SiGe3S8 (P1)

SiGe3S8 was modelled from SiS2 (P21/c) by replacing 75% of the Si by Ge in an ordered pattern.

Method
r2SCAN+D3(BJ): meta-GGA DFT, gave the structure
HSE06+D3(BJ): hybrid DFT, relaxed for itself
rVV10: plane-wave DFT, relaxed for itself

Computing times, on virtual CPUs of a shared AMD EPYC server
Method | k-points | One run
r2SCAN+D3(BJ) | 4×3×4 | 78 s on 1 CPU
rVV10 | 4×3×4 | 46 s on 1 CPU
HSE06+D3(BJ) | 3×2×3 | 1.8 min on 1 CPU
One run is the wall time to compute the 12-atom cell from scratch, at fixed geometry with those k-points, plus any analysis of its bands, orbitals and charges, which differs between methods. Semilocal runs correct the energies, forces and stresses of HSE06+D3(BJ) for a coarse k-mesh, and a single run's time leaves them out.

The formation energy's elemental references include the S8 molecule. HSE06+D3(BJ): In tests on layered crystals, this functional made a layer's own lattice about 1% too small, and put the layers about 3% too close. The HSE06+D3(BJ) k-mesh is coarse, which can put its gap about 0.05 eV off.

Structure
The crystal is triclinic (P1). Its primitive cell in extended XYZ format, in Å:
12
Lattice="6.1424 -0.0172 0.0454 -0.0208 8.0531 -0.0124 -1.3167 -0.0051 5.7947" pbc="T T T"
Ge 0.61 1.074 0.721
Ge 4.864 5.139 2.21
Ge -0.041 2.922 3.611
Si 4.19 6.951 5.119
S 0.794 4.882 2.946
S 4.039 3.162 2.848
S 3.374 0.766 5.761
S 1.364 7.153 0.018
S 0.937 1.063 2.912
S 3.881 6.965 3.006
S 3.238 5.178 5.801
S 1.58 2.93 0.014

Properties
Property | Method and value
Band gap (eV) | r2SCAN+D3(BJ) gives 2.74, HSE06+D3(BJ) gives 3.44, rVV10 gives 1.97
Formation energy (eV/atom) | r2SCAN+D3(BJ) gives −0.559, HSE06+D3(BJ) gives −0.587, rVV10 gives −0.500
Volume per atom (Å³) | r2SCAN+D3(BJ) gives 23.93, HSE06+D3(BJ) gives 22.87, rVV10 gives 24.22
Bulk modulus (GPa) | rVV10 gives 19
Harmonic-mean electron mass (m_e) | r2SCAN+D3(BJ) gives 0.862, HSE06+D3(BJ) gives 0.726

In r2SCAN+D3(BJ) the gap is indirect; the valence edge is mainly S p; the conduction edge is mainly S p and Ge s.

Stability
At 0 K, r2SCAN+D3(BJ) finds no imaginary vibration at the zone centre.